Crystal record: MnAuGa (P63/mmc)

This crystal was modelled from MnCuGa (P63/mmc) by replacing Cu by Au.

PBEsol: plane-wave DFT (our DFT code), gave the structure
HSE06: hybrid DFT (our DFT code), relaxed for itself
PET-OMat-S: machine-learned potential, relaxed for itself
r2SCAN: meta-GGA DFT (our DFT code), relaxed for itself

Computing times, on virtual CPUs of a shared Intel Xeon server
Method | k-points | One run
PBEsol (our DFT code) | 11×11×7 | 2.9 min on 1 CPU
r2SCAN (our DFT code) | 11×11×7 | 2.4 min on 1 CPU
MS-PBEl (VASP) | 11×11×7 | not given
HSE06 (our DFT code) | 9×9×6 | 95 s on 12 CPUs
PET-OMat-S | n/a | under 1 s on 1 CPU
PBEsol+DMFT (w2dynamics) | 14×14×10 | not given
One run is the wall time to compute the 6-atom cell from scratch, at fixed geometry with those k-points, plus any analysis of its bands, orbitals and charges, which differs between methods. DMFT's k-points and times are for primitive cells, which can have fewer atoms, and one run covers its bands and all the iterations of its loop.

The formation energy's elemental references include antiferromagnetic fcc Mn. HSE06 tends to make a metal's bands too wide and its moments too large, so a GGA is often nearer to measurement. The density of states is a broadened average over interpolated bands, and can be 20% or more from the value at the Fermi level itself. Bulk MnAuGa was computed with parallel spins. At its relaxed geometry under PBEsol, the lower of two antiparallel starts ends about 25 meV per magnetic atom higher, and no other order was tried.

The crystal is hexagonal, P63/mmc (No. 194), with a = 4.361 Å, c = 5.535 Å. Its sites are Mn 2a (0, 0, 0); Au 2c (1/3, 2/3, 1/4); Ga 2d (2/3, 1/3, 1/4).

Property | PBEsol | HSE06 | PET-OMat-S | r2SCAN
Formation energy (eV/atom) | −0.086 | n/a | −0.134 | −0.272
Spin moment per atom (μB) | 1.16 | 1.46 | n/a | 1.39
Volume per atom (Å³) | 15.20 | n/a | 16.21 | 16.38
Bulk modulus (GPa) | n/a | n/a | 96 | n/a
Density of states at E_F (states/eV per atom) | 0.57 | 0.24 | n/a | 0.37
Highest phonon at Γ (cm⁻¹) | 215 | n/a | 200 | 209

It has no band gap in PBEsol, and the states at the Fermi level are mainly Mn d. It has none in HSE06 either. Dynamical mean-field theory (PBEsol+DMFT in w2dynamics; U = 6 eV and J = 0.76 eV on Mn d) describes the paramagnet at 600 K. Such results depend on U and J. The paramagnet is a bad metal, in which d electrons of Mn scatter too strongly to form quasiparticles, so it has no mass enhancement. It has unscreened d moments of up to 3.5 μB.

At 0 K, PBEsol finds no imaginary vibration at the zone centre, though r2SCAN finds it unstable, with imaginary vibration at the zone centre (down to 27i cm⁻¹).